Relaxed structures: Ti3Ir2CuGaAl2

In Ti3Ir2CuGaAl2, every Cu atom was replaced by Zn, Pd or Ag. Each began in the structure of Ti3Ir2CuGaAl2, and the atoms and the lattice relaxed within its symmetry.

Ti3Ir2CuGaAl2 (Amm2), relaxed in GAM (VASP):
{"group": "Amm2", "cell": {"a": 2.906, "b": 12.652, "c": 7.305}, "sites": [["Al", "4e", 0.5, 0.142, 0.7538], ["Cu", "2a", 0, 0, 0.6129], ["Ga", "2b", 0.5, 0, 0.3266], ["Ir", "4e", 0.5, 0.1681, 0.1097], ["Ti", "2a", 0, 0, 0.9921], ["Ti", "4d", 0, 0.1889, 0.4204]]}

Ti3Ir2CuGaAl2 (Amm2), relaxed in r2SCAN+D3(BJ)-ATM (our DFT code):
{"group": "Amm2", "cell": {"a": 2.976, "b": 12.374, "c": 7.167}, "sites": [["Al", "4e", 0.5, 0.1363, 0.7504], ["Cu", "2a", 0, 0, 0.6104], ["Ga", "2b", 0.5, 0, 0.335], ["Ir", "4e", 0.5, 0.1695, 0.1095], ["Ti", "2a", 0, 0, 0.0001], ["Ti", "4d", 0, 0.1912, 0.417]]}

Ti3Ir2CuGaAl2 (Amm2), relaxed in HSE06 (our DFT code):
{"group": "Amm2", "cell": {"a": 2.976, "b": 12.404, "c": 7.182}, "sites": [["Al", "4e", 0.5, 0.1365, 0.7512], ["Cu", "2a", 0, 0, 0.6102], ["Ga", "2b", 0.5, 0, 0.3333], ["Ir", "4e", 0.5, 0.1701, 0.1102], ["Ti", "2a", 0, 0, 0], ["Ti", "4d", 0, 0.1926, 0.4165]]}

Ti3Ir2ZnGaAl2 (Amm2), relaxed in PBEsol (our DFT code):
{"group": "Amm2", "cell": {"a": 2.942, "b": 12.537, "c": 7.25}, "sites": [["Al", "4e", 0.5, 0.1449, 0.758], ["Ga", "2b", 0.5, 0, 0.3208], ["Ir", "4e", 0.5, 0.1695, 0.1089], ["Ti", "2a", 0, 0, 0.9931], ["Ti", "4d", 0, 0.1868, 0.4198], ["Zn", "2a", 0, 0, 0.6121]]}

Ti3Ir2ZnGaAl2 (Amm2), relaxed in GAM (VASP):
{"group": "Amm2", "cell": {"a": 2.896, "b": 12.799, "c": 7.386}, "sites": [["Al", "4e", 0.5, 0.1483, 0.2403], ["Ga", "2b", 0.5, 0, 0.6846], ["Ir", "4e", 0.5, 0.1682, 0.8907], ["Ti", "2a", 0, 0, 0.0135], ["Ti", "4d", 0, 0.186, 0.5769], ["Zn", "2a", 0, 0, 0.3867]]}

Ti3Ir2ZnGaAl2 (Amm2), relaxed in HSE06 (our DFT code):
{"group": "Amm2", "cell": {"a": 2.969, "b": 12.554, "c": 7.259}, "sites": [["Al", "4e", 0.5, 0.1444, 0.7587], ["Ga", "2b", 0.5, 0, 0.3196], ["Ir", "4e", 0.5, 0.1703, 0.1096], ["Ti", "2a", 0, 0, 0.9919], ["Ti", "4d", 0, 0.1885, 0.4201], ["Zn", "2a", 0, 0, 0.6112]]}

Ti3Ir2PdGaAl2 (Amm2), relaxed in GAM (VASP) (doubtful: it relaxed to a cell whose proportions differ from the given one's by over 8%):
{"group": "Amm2", "cell": {"a": 2.88, "b": 12.841, "c": 7.415}, "sites": [["Al", "4e", 0.5, 0.1476, 0.7587], ["Ga", "2b", 0.5, 0, 0.3154], ["Ir", "4e", 0.5, 0.168, 0.1095], ["Pd", "2a", 0, 0, 0.6144], ["Ti", "2a", 0, 0, 0.9902], ["Ti", "4d", 0, 0.1878, 0.4214]]}

Ti3Ir2PdGaAl2 (Amm2), relaxed in HSE06 (our DFT code):
{"group": "Amm2", "cell": {"a": 3.02, "b": 12.438, "c": 7.236}, "sites": [["Al", "4e", 0.5, 0.1381, 0.7516], ["Ga", "2b", 0.5, 0, 0.3296], ["Ir", "4e", 0.5, 0.1689, 0.1086], ["Pd", "2a", 0, 0, 0.6117], ["Ti", "2a", 0, 0, 0.0089], ["Ti", "4d", 0, 0.196, 0.4144]]}

Ti3Ir2AgGaAl2 (Amm2), relaxed in PBEsol (our DFT code):
{"group": "Amm2", "cell": {"a": 2.959, "b": 12.639, "c": 7.311}, "sites": [["Ag", "2a", 0, 0, 0.6115], ["Al", "4e", 0.5, 0.1453, 0.7589], ["Ga", "2b", 0.5, 0, 0.3166], ["Ir", "4e", 0.5, 0.1694, 0.1096], ["Ti", "2a", 0, 0, 0.0017], ["Ti", "4d", 0, 0.1918, 0.4162]]}

Ti3Ir2AgGaAl2 (Amm2), relaxed in GAM (VASP):
{"group": "Amm2", "cell": {"a": 2.908, "b": 12.92, "c": 7.464}, "sites": [["Ag", "2a", 0, 0, 0.6131], ["Al", "4e", 0.5, 0.1499, 0.7615], ["Ga", "2b", 0.5, 0, 0.3107], ["Ir", "4e", 0.5, 0.1681, 0.1096], ["Ti", "2a", 0, 0, 0.993], ["Ti", "4d", 0, 0.1895, 0.4202]]}

Ti3Ir2AgGaAl2 (Amm2), relaxed in r2SCAN+D3(BJ)-ATM (our DFT code):
{"group": "Amm2", "cell": {"a": 2.977, "b": 12.64, "c": 7.317}, "sites": [["Ag", "2a", 0, 0, 0.6112], ["Al", "4e", 0.5, 0.1448, 0.759], ["Ga", "2b", 0.5, 0, 0.317], ["Ir", "4e", 0.5, 0.1697, 0.1098], ["Ti", "2a", 0, 0, 0.0014], ["Ti", "4d", 0, 0.1924, 0.4161]]}

Ti3Ir2AgGaAl2 (Amm2), relaxed in HSE06 (our DFT code):
{"group": "Amm2", "cell": {"a": 2.981, "b": 12.648, "c": 7.321}, "sites": [["Ag", "2a", 0, 0, 0.6086], ["Al", "4e", 0.5, 0.1431, 0.7607], ["Ga", "2b", 0.5, 0, 0.3145], ["Ir", "4e", 0.5, 0.1719, 0.1128], ["Ti", "2a", 0, 0, 0.9983], ["Ti", "4d", 0, 0.1948, 0.4156]]}
